Relaxed structures: Te

In pure Te, every Te atom was replaced by S or Se. Each began in the structure of Te, and the atoms and the lattice relaxed within its symmetry.

Te (Pm-3m), unstable to distortion according to a learned potential, relaxed in PBEsol (GPAW):
{"group": "Pm-3m", "cell": {"a": 3.141}, "sites": [["Te", "1a", 0, 0, 0]]}
